Relaxed structures: Mg3Pt3In2

One point defect at a time was put into Mg3Pt3In2: Mg-on-In antisite; B interstitial; Ne interstitial. The perfect cell has 32 atoms. Its lattice was held, and the atoms relaxed.

Mg3Pt3In2 (P63/mcm), relaxed in r2SCAN (VASP):
{"group": "P6_3/mcm", "cell": {"a": 7.874, "c": 5.601}, "sites": [["In", "4d", "1/3", "2/3", 0], ["Mg", "6g", 0, 0.2589, 0.25], ["Pt", "6g", 0, 0.3824, 0.75]]}

Mg3Pt3In2 (P63/mcm), relaxed in PBEsol (VASP):
{"group": "P6_3/mcm", "cell": {"a": 7.847, "c": 5.567}, "sites": [["In", "4d", "1/3", "2/3", 0], ["Mg", "6g", 0, 0.2558, 0.25], ["Pt", "6g", 0, 0.3864, 0.75]]}

A neutral Mg-on-In antisite in Mg3Pt3In2 (P63/mcm), 32-atom cell, relaxed in r2SCAN (VASP):
{"group": "P312", "cell": {"a": 7.874, "c": 11.201}, "sites": [["In", "1d", "1/3", "2/3", 0.5], ["In", "1e", "2/3", "1/3", 0], ["In", "1f", "2/3", "1/3", 0.5], ["In", "2h", "1/3", "2/3", 0.2457], ["In", "2i", "2/3", "1/3", 0.2499], ["Mg", "1c", "1/3", "2/3", 0], ["Mg", "6l", 0.0005, 0.26, 0.6251], ["Mg", "6l", 0.0019, 0.2626, 0.1232], ["Pt", "6l", 0.0008, 0.3834, 0.8774], ["Pt", "6l", 0.3821, 0.0002, 0.3743]]}

A neutral Mg-on-In antisite in Mg3Pt3In2 (P63/mcm), 32-atom cell, relaxed in PBEsol (VASP):
{"group": "P312", "cell": {"a": 7.847, "c": 11.134}, "sites": [["In", "1d", "1/3", "2/3", 0.5], ["In", "1e", "2/3", "1/3", 0], ["In", "1f", "2/3", "1/3", 0.5], ["In", "2h", "1/3", "2/3", 0.2458], ["In", "2i", "2/3", "1/3", 0.2499], ["Mg", "1c", "1/3", "2/3", 0], ["Mg", "6l", 0.0005, 0.257, 0.6252], ["Mg", "6l", 0.0018, 0.2591, 0.1236], ["Pt", "6l", 0.0004, 0.3869, 0.8772], ["Pt", "6l", 0.386, 0.0001, 0.3744]]}

A neutral B interstitial in Mg3Pt3In2 (P63/mcm), 32-atom cell, relaxed in r2SCAN (VASP):
33
Lattice="7.8741 0 0 -3.9371 6.8192 0 0 0 11.2013" pbc="T T T"
In 0.005 4.588 0.037
Mg -0.965 1.766 1.111
Pt 1.558 2.653 1.222
Mg 2.982 5.129 1.214
Mg 2.112 0.015 1.296
Pt -2.4 4.275 1.445
Pt 4.9 0.072 1.475
In 3.773 2.297 2.815
In 0.327 4.666 2.868
Mg 0.82 1.606 3.583
Pt -1.486 2.742 3.617
Mg 4.868 5.152 4.011
Mg 1.958 6.817 4.144
Pt 2.897 0.179 4.521
Pt 2.421 3.869 4.667
B 2.215 1.833 5.497
In 4.692 2.458 5.596
In -0.252 4.378 5.6
Pt 1.008 6.799 6.728
Mg 3.028 5.064 7.124
Pt 1.473 2.621 7.183
Mg -1.876 6.797 7.197
Mg -0.907 1.576 7.347
Pt -2.316 4.202 7.418
In 3.943 2.145 8.364
In 0.181 4.757 8.416
Mg 1.073 1.772 9.834
Pt -1.443 2.645 9.757
Pt 2.484 4.198 9.798
Pt 3.1 0.026 9.893
Mg 5.902 0.015 9.903
Mg -2.892 5.116 9.947
In 4.062 2.333 11.194

A neutral B interstitial in Mg3Pt3In2 (P63/mcm), 32-atom cell, relaxed in PBEsol (VASP):
33
Lattice="7.8469 0 0 -3.9235 6.7956 0 0 0 11.134" pbc="T T T"
In 0 4.559 0.033
Mg -0.954 1.746 1.102
Pt 1.563 2.667 1.22
Mg 2.975 5.12 1.244
Mg 2.08 0.016 1.309
Pt 4.854 0.073 1.433
Pt -2.375 4.239 1.447
In 3.765 2.276 2.796
In 0.298 4.667 2.847
Mg 0.816 1.598 3.585
Pt -1.486 2.739 3.605
Mg 4.857 5.139 4.031
Mg 1.962 6.794 4.108
Pt 2.919 0.175 4.499
Pt 2.396 3.851 4.613
B 2.228 1.839 5.467
In 4.657 2.449 5.562
In -0.242 4.353 5.569
Pt 0.975 6.769 6.684
Mg 3.022 5.055 7.071
Mg -0.891 1.563 7.247
Pt 1.485 2.638 7.152
Mg -1.884 6.776 7.158
Pt -2.3 4.174 7.371
In 3.932 2.126 8.312
In 0.174 4.749 8.369
Pt -1.446 2.66 9.672
Pt 2.46 4.152 9.739
Mg 5.907 0.012 9.816
Mg 1.057 1.74 9.777
Pt 3.115 0.029 9.859
Mg -2.894 5.117 9.892
In 4.057 2.34 11.124

A neutral Ne interstitial in Mg3Pt3In2 (P63/mcm), 32-atom cell, relaxed in r2SCAN (VASP):
{"group": "P-31m", "cell": {"a": 7.874, "c": 11.201}, "sites": [["In", "2c", "1/3", "2/3", 0], ["In", "2d", "1/3", "2/3", 0.5], ["In", "4h", "1/3", "2/3", 0.2489], ["Mg", "6k", 0, 0.2588, 0.1268], ["Mg", "6k", 0, 0.2735, 0.6401], ["Ne", "1b", 0, 0, 0.5], ["Pt", "6k", 0, 0.3801, 0.3775], ["Pt", "6k", 0, 0.3821, 0.8799]]}

A neutral Ne interstitial in Mg3Pt3In2 (P63/mcm), 32-atom cell, relaxed in PBEsol (VASP):
{"group": "P-31m", "cell": {"a": 7.847, "c": 11.134}, "sites": [["In", "2c", "1/3", "2/3", 0], ["In", "2d", "1/3", "2/3", 0.5], ["In", "4h", "1/3", "2/3", 0.249], ["Mg", "6k", 0, 0.2561, 0.1264], ["Mg", "6k", 0, 0.2711, 0.6398], ["Ne", "1b", 0, 0, 0.5], ["Pt", "6k", 0, 0.3829, 0.3777], ["Pt", "6k", 0, 0.3859, 0.8798]]}
